Crystal record: Zr2WMoS8 (Pm)

The starting structure is that of MoS2 (R3m), with 1/2 of the Mo replaced by Zr and 1/4 of the Mo replaced by W in one ordered arrangement.

Method
PBE+D3(BJ): plane-wave DFT (VASP), gave the structure
r2SCAN+rVV10: meta-GGA DFT (VASP), at the PBE+D3(BJ) geometry

Computing times, on virtual CPUs of a shared server
Method | k-points | Work | Runs | Total CPU time
PBE+D3(BJ) (VASP) | 6×10×3 | 5 cells of 12 atoms, relaxed | 26 | 4.6 h
r2SCAN+rVV10 (VASP) | 6×10×3 | 2 cells of 12 atoms, fixed geometry | 2 | 3.1 h
This crystal was computed as one of a series. A total includes any relaxation, mostly from another method's geometry, and further runs for band edges, spin states, other properties or references, whose cells and meshes can differ.

The formation energy's elemental references include the S8 molecule. The density of states is a broadened average over interpolated bands, and can be 20% or more from the value at the Fermi level itself. The k-mesh alone can make changes of about 3% in the density of states, so its trend here is hardly resolved.

Structure
Monoclinic, Pm (No. 6), with a = 5.859 Å, b = 3.305 Å, c = 11.931 Å, β = 100.0°
S 1a (0.270, 0, 0.8632), 1a (0.366, 0, 0.1369), 1b (0.305, 1/2, 0.3703), 1b (0.397, 1/2, 0.6304), 1a (0.771, 0, 0.3639), 1a (0.866, 0, 0.6360), 1b (0.804, 1/2, 0.8706), 1b (0.896, 1/2, 0.1306)
Zr 1b (0.993, 1/2, 0.5005), 1b (0.491, 1/2, 0.0006)
Mo 1a (0.503, 0, 0.5003)
W 1a (0.006, 0, 0.0005)

Properties
Property | PBE+D3(BJ) | r2SCAN+rVV10
Formation energy (eV/atom) | −1.119 | n/a
Volume per atom (Å³) | 18.96 | n/a
Density of states within 0.4 eV of E_F (states/eV per atom) | 0.55 | 0.50

It has no band gap in PBE+D3(BJ), and the states at the Fermi level are mainly S p, Mo d and W d.